Computed properties of La2TiIrP2O2 (P-4m2)

La2TiIrP2O2 was modelled from La2RuIrP2O2 (P-4m2) by replacing Ru by Ti.

Our DFT code relaxed the cell in r2SCAN, with our DFT code's soft PAW datasets, plane waves to 500 eV, Gaussian smearing of 0.1 eV. A copy was also relaxed with PBEsol (our DFT code).

Computing times, on virtual CPUs of a shared AMD EPYC server
Method | k-points | One run
r2SCAN (our DFT code) | 9×9×4 | 77 s on 1 CPU
PBEsol (our DFT code) | 9×9×4 | 35 s on 1 CPU
r2SCAN+rVV10 (VASP) | 9×9×4 | not given
HSE06 (our DFT code) | 7×7×3 | 85 s on 2 CPUs
HISS+SOC (our DFT code) | 7×7×3 | 5 min on 8 CPUs
PBEsol+DMFT (w2dynamics) | 8×8×4 | not given
One run is the wall time to compute the 8-atom cell from scratch, at fixed geometry with those k-points, plus any analysis of its bands, orbitals and charges, which differs between methods. DMFT's k-points and times are for primitive cells, which can have fewer atoms, and one run covers its bands and all the iterations of its loop.

The formation energy's elemental references include orthorhombic P. The resistivity is only the part that phonons cause in a perfect, ordered crystal, by the Boltzmann equation with harmonic phonons and no thermal expansion. In tests, half of 74 compounds measured 1.1 to 2 times r2SCAN's value, or 1.2 to 2.1 times PBEsol's, in part from their defects. A quarter measured more, carbides often several times as much, and a few about a third less than was computed. Oxides are less sure: in IrO₂, both functionals give only about a quarter of a clean crystal's value. Spin-orbit coupling is left out, and can matter with Ir: in tests with Ta, W, Re, Ir and Pt, leaving it out put the resistivity 4 to 36% low. The mean over directions is the inverse of the mean conductivity, and is near a polycrystal's value.

The crystal is tetragonal (P-4m2). Its primitive cell in extended XYZ format, in Å:
8
Lattice="4.0124 0 0 0 4.0124 0 0 0 8.904" pbc="T T T"
O 2.006 2.006 4.452
O 0 0 4.452
P 0 2.006 7.529
P 2.006 0 1.375
Ti 0 0 0
La 0 2.006 3.204
La 2.006 0 5.7
Ir 2.006 2.006 0

Method | Formation energy (eV/atom) | Volume per atom (Å³) | Resistivity from phonons at 300 K (mean over directions), in μΩ cm | Bulk modulus (GPa)
r2SCAN | −2.318 | 17.92 | 43.9 | n/a
PBEsol | −2.159 | 17.34 | 37.9 | 105

It has no band gap in r2SCAN, and the states at the Fermi level are mainly Ir d and Ti d. It has none in HSE06 or HISS+SOC either. Dynamical mean-field theory (PBEsol+DMFT in w2dynamics; U = 4.6 eV and J = 0.57 eV on Ti d; a static U of 8 eV on O p and 2 eV on P p; no 4f states) describes the paramagnet at 600 K. Such results depend on U and J, and some true Mott insulators stay metals. The paramagnet is a Fermi liquid. It has a mass enhancement of 1.1 and no large unscreened d moment.

At 0 K, r2SCAN finds no imaginary vibration in a supercell of 144 atoms.